Magnetic moments of Rb2Ni2Ge2O7 (P-31m)

The starting structure is that of K2Mg2Si2O7 (P-31m), with Mg replaced by Ni, Si replaced by Ge, and K replaced by Rb.

Method
VASP relaxed the atoms and the lattice in PBE+U, with PBE PAW potentials (O, Ni_pv, Ge_d, Rb_sv), a 520 eV cutoff, Gaussian smearing of 0.05 eV, U = 6.2 eV on Ni d and 5×5×2 k-points along the computed cell's own vectors. r2SCAN was run once at that geometry, with no U, from the same starting spins. The spins are collinear and spin–orbit coupling is left out, so no moment has an orbital part. An atom's moment is the part within a sphere round it, so the atoms' moments needn't add up to the cell's. In a test, such moments on V to Ni lay typically 0.2 to 0.4 μB from measured ordered moments. In a test, a search of spin orders like the one below ended with antiparallel spins for three in four known antiferromagnets, and with parallel ones for seven in eight ferromagnets.

Computing times, on virtual CPUs of a shared server
Method | k-points | Work | Runs | Total CPU time
PBE+U (VASP) | 5×5×2 | 1 cell of 26 atoms, relaxed | 7 | 2.6 h
r2SCAN (VASP) | 5×5×2 | 1 cell of 26 atoms, fixed geometry | 1 | 56 min
A total includes any relaxation, mostly from another method's geometry, and further runs for band edges, spin states, other properties or references, whose cells and meshes can differ.

The PBE+U formation energy is against the pure elements, each relaxed by the same method but with no U on Ni. It includes the fitted corrections of Wang et al. (2021) that the Materials Project uses: −0.687 eV for each O and −2.541 eV for each Ni. In a test on known compounds, such values lay typically 0.05 eV per atom from measured enthalpies, and over 0.18 in one case of ten. It doesn't show whether the crystal is stable against other compounds.

Results
Net spin moment of the 26-atom cell: PBE+U gives 0.00 μB, r2SCAN gives 0.00 μB
Formation energy: PBE+U gives −1.794 eV/atom
Volume: PBE+U gives 12.96 Å³ per atom

In PBE+U the state given has antiparallel spins that cancel, and a gap at the computed k-points. Its spins started with sizes of 3 μB on Ni. The cell was doubled to hold this order. The crystal was first relaxed from a start with parallel spins, and two other patterns of signs were then tried at that geometry. The lower lay 2 meV per atom of Ni below the first state, so it was relaxed in its turn and is the one given. The first had parallel spins, with a net moment of 8.00 μB for this cell. So small a difference leaves the true order open. The relaxation kept the symmetry of the atoms and their starting spins. Any distortions of under 0.02 Å were then averaged out.

Structure
The crystal is trigonal (P-31m). Its 26-atom cell in extended XYZ format, in Å:
26
Lattice="5.3116 0 0 -2.6558 4.6 0 0 0 13.7926" pbc="T T T"
O 0 0 3.448
O 3.572 0 1.183
O 0.87 1.507 1.183
O -1.786 3.093 1.183
O 1.74 0 5.713
O 1.786 3.093 5.713
O -0.87 1.507 5.713
O 0 0 10.344
O 3.572 0 8.08
O 0.87 1.507 8.08
O -1.786 3.093 8.08
O 1.74 0 12.609
O 1.786 3.093 12.609
O -0.87 1.507 12.609
Ni 2.656 1.533 0
Ni 0 3.067 0
Ni 2.656 1.533 6.896
Ni 0 3.067 6.896
Ge 0 0 5.324
Ge 0 0 1.572
Ge 0 0 12.22
Ge 0 0 8.469
Rb 0 3.067 3.448
Rb 2.656 1.533 3.448
Rb 0 3.067 10.344
Rb 2.656 1.533 10.344

Spin moments in μB, in the same order of atoms:
PBE+U: 0.00 0.00 0.00 0.00 0.00 0.00 0.00 0.00 0.00 0.00 0.00 0.00 0.00 0.00 1.80 −1.80 −1.80 1.80 0.00 0.00 0.00 0.00 0.00 0.00 0.00 0.00
r2SCAN: 0.00 0.00 0.00 0.00 0.00 0.00 0.00 0.00 0.00 0.00 0.00 0.00 0.00 0.00 1.70 −1.70 −1.70 1.70 0.00 0.00 0.00 0.00 0.00 0.00 0.00 0.00